Crystal record: W3SnS8 (P-6m2)

W3SnS8 was modelled from W3MoS8 (P-6m2; itself made from WS2 by substitution) by replacing Mo by Sn.

How was it computed?
VASP relaxed the cell in PBE+D3(BJ), with PBE PAW potentials (S, Sn_d, W_sv), a 500 eV cutoff, Gaussian smearing of 0.1 eV.

Computing times, on virtual CPUs of a shared server
Method | k-points | One run
PBE+D3(BJ) (VASP) | 13×13×2 | 5.1 min on 8 CPUs
One run is the wall time to compute the 12-atom cell from scratch, at fixed geometry with those k-points, plus any analysis of its bands, orbitals and charges, which differs between methods.

The density of states is a broadened average over interpolated bands, and can be 20% or more from the value at the Fermi level itself. The formation energy's elemental references include the S8 molecule.

Where are the atoms?
The crystal is hexagonal (P-6m2). Its primitive cell in POSCAR format:
W3SnS8
1.0
3.256 0 0
-1.628 2.8197 0
0 0 24.0936
S Sn W
8 1 3
Direct
0 0 0.187
0.3333 0.6667 0.9308
0 0 0.3148
0.3333 0.6667 0.0692
0 0 0.6852
0.3333 0.6667 0.4361
0 0 0.813
0.3333 0.6667 0.5639
0 0 0
0.3333 0.6667 0.251
0 0 0.5
0.3333 0.6667 0.749

What does the calculation predict?
Method | Formation energy (eV/atom) | Volume per atom (Å³) | Density of states within 0.4 eV of E_F (states/eV per atom)
PBE+D3(BJ) | −0.683 | 18.43 | 0.08

It has no band gap in PBE+D3(BJ).